Hf4Mn2Fe3Co3 (P-1)

Hf4Mn2Fe3Co3 was derived from Hf2MnCo3 (R-3m) by replacing 50% of the Co by Fe in an ordered pattern.

PBEsol: plane-wave DFT, gave the structure
HSE06: hybrid DFT, at the PBEsol geometry
MACE-MPA-0: machine-learned potential, relaxed for itself

Computing times, on virtual CPUs of a shared AMD EPYC server
Method | k-points | One run
PBEsol | 7×7×7 | 95 s on 6 CPUs
r2SCAN | 7×7×7 | 2.2 min on 6 CPUs
HSE06 | 7×7×7 | 6.2 min on 16 CPUs
HISS | 7×7×7 | 5.3 min on 16 CPUs
MACE-MPA-0 | n/a | under 1 s on 1 CPU
One run is the wall time to compute the 12-atom cell from scratch, at fixed geometry with those k-points, plus any analysis of its bands, orbitals and charges, which differs between methods.

The formation energy's elemental references include antiferromagnetic fcc Mn. HSE06 tends to make a metal's bands too wide and its moments too large, so a GGA is often nearer to measurement. Bulk Hf4Mn2Fe3Co3 was computed with parallel spins. At its relaxed geometry under PBEsol, the lower of two antiparallel starts ends within 15 meV per magnetic atom, so the true order is left open.

The crystal is triclinic (P-1). Its primitive cell in POSCAR format:
Hf4Mn2Fe3Co3
1.0
4.911 -0.0138 -0.0035
2.4675 -4.2026 -0.0142
2.4569 1.3687 -7.7712
Mn Co Fe Hf
2 3 3 4
Direct
0.9967 0.003 0.9993
0.0033 0.497 0.5007
0 0.75 0.75
0 0.25 0.25
0.5 0.75 0.75
0 0.25 0.75
0 0.75 0.25
0.5 0.25 0.25
0.3755 0.8115 0.4394
0.372 0.3173 0.9379
0.6245 0.6885 0.0606
0.628 0.1827 0.5621

Method | Formation energy (eV/atom) | Spin moment per atom (μB) | Volume per atom (Å³) | Bulk modulus (GPa)
PBEsol | −0.345 | 0.61 | 13.35 | n/a
HSE06 | n/a | 1.21 | n/a | n/a
MACE-MPA-0 | −0.350 | n/a | 14.04 | 162

It has no band gap in PBEsol. It has none in HSE06 or HISS either.

At 0 K, MACE-MPA-0 finds no imaginary vibration in a supercell of 48 atoms. Its PBEsol energy of mixing from Hf2MnCo3 and Hf2MnFe3 in the R-3m structure is +15 meV/atom.